Relaxed structures: K3RbCl8F4

In K3RbCl8F4, every Rb atom was replaced by Na or Cs. Each began in the structure of K3RbCl8F4, and the atoms and the lattice relaxed within its symmetry.

K3RbCl8F4 (I4/mmm), relaxed in PBEsol (VASP):
{"group": "I4/mmm", "cell": {"a": 7.609, "c": 13.658}, "sites": [["Cl", "16m", 0.2482, 0.2482, 0.1747], ["F", "8h", 0.2434, 0.2434, 0], ["K", "2a", 0, 0, 0], ["K", "4c", 0, 0.5, 0], ["Rb", "2b", 0, 0, 0.5]]}

K3NaCl8F4 (I4/mmm), relaxed in HSE06 (VASP):
{"group": "I4/mmm", "cell": {"a": 7.386, "c": 14.126}, "sites": [["Cl", "16m", 0.2458, 0.2458, 0.3208], ["F", "8h", 0.2324, 0.2324, 0.5], ["K", "2a", 0, 0, 0], ["K", "4c", 0, 0.5, 0], ["Na", "2b", 0, 0, 0.5]]}

K3NaCl8F4 (I4/mmm), relaxed in PBEsol (VASP):
{"group": "I4/mmm", "cell": {"a": 7.332, "c": 13.681}, "sites": [["Cl", "16m", 0.2457, 0.2457, 0.3249], ["F", "8h", 0.2319, 0.2319, 0.5], ["K", "2a", 0, 0, 0], ["K", "4c", 0, 0.5, 0], ["Na", "2b", 0, 0, 0.5]]}

K3NaCl8F4 (I4/mmm), relaxed in r2SCAN (VASP):
{"group": "I4/mmm", "cell": {"a": 7.304, "c": 13.865}, "sites": [["Cl", "16m", 0.2455, 0.2455, 0.3235], ["F", "8h", 0.2304, 0.2304, 0.5], ["K", "2a", 0, 0, 0], ["K", "4c", 0, 0.5, 0], ["Na", "2b", 0, 0, 0.5]]}

CsK3Cl8F4 (I4/mmm), relaxed in PBEsol (VASP):
{"group": "I4/mmm", "cell": {"a": 7.743, "c": 13.642}, "sites": [["Cl", "16m", 0.2462, 0.2462, 0.1745], ["Cs", "2b", 0, 0, 0.5], ["F", "8h", 0.2364, 0.2364, 0], ["K", "2a", 0, 0, 0], ["K", "4c", 0, 0.5, 0]]}

CsK3Cl8F4 (I4/mmm), relaxed in r2SCAN (VASP):
{"group": "I4/mmm", "cell": {"a": 7.736, "c": 13.835}, "sites": [["Cl", "16m", 0.2458, 0.2458, 0.1759], ["Cs", "2b", 0, 0, 0.5], ["F", "8h", 0.2357, 0.2357, 0], ["K", "2a", 0, 0, 0], ["K", "4c", 0, 0.5, 0]]}
